V10BSi6 (P-31m)

The starting structure is Materials Project mp-1216643.

Method
VASP relaxed the atoms and the lattice in PBE, with PBE PAW potentials (B, Si, V_pv), a 520 eV cutoff, Gaussian smearing of 0.1 eV and 4×4×6 k-points along the computed cell's own vectors. The spins are collinear and spin–orbit coupling is left out, so no moment has an orbital part. An atom's moment is the part within a sphere round it, so the atoms' moments needn't add up to the cell's.

Computing times, on virtual CPUs of a shared Intel Xeon server
Method | k-points | Work | Runs | Total CPU time
PBE (VASP) | 4×4×6 | 1 cell of 17 atoms, relaxed | 4 | 66 min
A total includes any relaxation, mostly from another method's geometry, and further runs for band edges, spin states, other properties or references, whose cells and meshes can differ.

The PBE formation energy is against the pure elements, each relaxed by the same method, and has no fitted corrections. In a test on known compounds, such values lay typically 0.05 eV per atom from measured enthalpies, and over 0.18 in one case of ten. It doesn't show whether the crystal is stable against other compounds.

Results
Property | Method and value
Net spin moment of the 17-atom cell | PBE gives 0.00 μB
Formation energy | PBE gives −0.627 eV/atom
Volume | PBE gives 12.64 Å³ per atom

In PBE the state given has no atom with a moment of 0.1 μB or more, and no gap or one of under 0.1 eV. Its spins started with sizes of 2.5 μB on V. The crystal was first relaxed from a start with parallel spins, and two other patterns of signs were then tried at that geometry. Both ended with much the same moments as the first. An order that wasn't tried may lie lower. The relaxation kept the symmetry of the atoms and their starting spins. Any distortions of under 0.02 Å were then averaged out.

Structure
The crystal is trigonal, P-31m (No. 162), with a = 7.148 Å, c = 4.858 Å. These and the sites are of the conventional cell, and the computed one has 17 atoms.

Element | Site | Position | Spin moment in PBE (μB)
B | 1b | 0, 0, 1/2 | 0.00
Si | 6k | 0, 0.3978, 0.2471 | 0.00
V | 6k | 0, 0.2443, 0.7521 | 0.00
V | 2d | 1/3, 2/3, 1/2 | 0.00
V | 2c | 1/3, 2/3, 0 | 0.00